Relaxed structures: Hf2ZrTiS8

One point defect at a time was put into a sheet of Hf2ZrTiS8: S vacancy (next to 2 Hf and 1 Ti); S vacancy (next to 1 Hf and 2 Ti). The perfect cell has 36 atoms. Its lattice was held, and the atoms relaxed.

A sheet of Hf2ZrTiS8, relaxed in PBEsol:
36
Lattice="10.6691 0 0 0 12.2929 0 0 0 15.9734" pbc="T T F"
S 1.778 1 6.504
S 5.335 1 6.504
S 8.891 1 6.504
S 0 4.167 6.536
S 3.556 4.167 6.536
S 7.113 4.167 6.536
S 1.778 7.269 6.576
S 5.335 7.269 6.576
S 8.891 7.269 6.576
S 0 10.145 6.582
S 3.556 10.145 6.582
S 7.113 10.145 6.582
Hf 0 12.238 7.95
Hf 3.556 12.238 7.95
Hf 7.113 12.238 7.95
Zr 1.778 3.084 7.987
Zr 5.335 3.084 7.987
Zr 8.891 3.084 7.987
Hf 0 6.223 8.023
Hf 3.556 6.223 8.023
Hf 7.113 6.223 8.023
Ti 1.778 9.231 7.987
Ti 5.335 9.231 7.987
Ti 8.891 9.231 7.987
S 0 2.001 9.438
S 3.556 2.001 9.438
S 7.113 2.001 9.438
S 0 8.316 9.392
S 3.556 8.316 9.392
S 7.113 8.316 9.392
S 1.778 11.192 9.397
S 5.335 11.192 9.397
S 8.891 11.192 9.397
S 1.778 5.168 9.469
S 5.335 5.168 9.469
S 8.891 5.168 9.469

A neutral S vacancy (next to 2 Hf and 1 Ti) in a sheet of Hf2ZrTiS8, 36-atom cell, relaxed in PBEsol:
35
Lattice="10.6691 0 0 0 12.2929 0 0 0 15.9734" pbc="T T F"
S 5.462 1.099 6.435
S 8.764 1.099 6.435
S 1.778 0.98 6.488
S 1.778 7.098 6.486
S 3.58 4.164 6.583
S 7.113 4.156 6.611
S 10.646 4.164 6.583
S 5.336 7.241 6.588
S 8.889 7.241 6.588
S 0.08 10.18 6.609
S 3.476 10.18 6.609
S 7.113 10.179 6.567
Hf 3.759 0.084 7.705
Hf 10.467 0.084 7.705
Ti 1.778 8.923 7.779
Zr 1.778 3.092 8.011
Ti 5.329 9.225 7.961
Ti 8.896 9.225 7.961
Hf 7.113 12.194 8.036
Zr 5.372 3.158 8.12
Zr 8.853 3.158 8.12
Hf 3.591 6.167 8.093
Hf 10.635 6.167 8.093
Hf 7.113 6.287 8.061
S 0.012 1.877 9.407
S 3.545 1.877 9.407
S 0.083 8.338 9.353
S 3.474 8.338 9.353
S 7.113 8.349 9.418
S 5.244 11.242 9.364
S 8.981 11.242 9.364
S 7.113 1.991 9.53
S 1.778 5.124 9.523
S 5.339 5.203 9.584
S 8.886 5.203 9.584

A neutral S vacancy (next to 1 Hf and 2 Ti) in a sheet of Hf2ZrTiS8, 36-atom cell, spin-polarized, relaxed in PBEsol:
35
Lattice="10.6691 0 0 0 12.2929 0 0 0 15.9734" pbc="T T F"
S 0 3.991 6.444
S 5.335 1.018 6.547
S 5.335 7.268 6.537
S 3.666 10.294 6.461
S 7.003 10.294 6.461
S 1.764 0.99 6.572
S 8.906 0.99 6.572
S 3.544 4.13 6.56
S 7.125 4.13 6.56
S 1.744 7.306 6.597
S 8.925 7.306 6.597
S 0 10.021 6.754
Hf 0 5.941 7.754
Ti 2.11 9.369 7.79
Ti 8.56 9.369 7.79
Hf 3.607 0.018 8.044
Hf 7.063 0.018 8.044
Zr 5.335 3.154 8.017
Hf 3.55 6.238 7.99
Hf 7.119 6.238 7.99
Ti 5.335 9.236 7.986
Hf 0 12.167 8.022
Zr 1.81 3 8.075
Zr 8.86 3 8.075
S 1.699 5.219 9.406
S 8.97 5.219 9.406
S 3.548 8.325 9.366
S 7.121 8.325 9.366
S 1.831 11.101 9.396
S 8.838 11.101 9.396
S 0 1.949 9.514
S 3.573 2.027 9.544
S 7.096 2.027 9.544
S 5.335 5.22 9.479
S 5.335 11.212 9.464
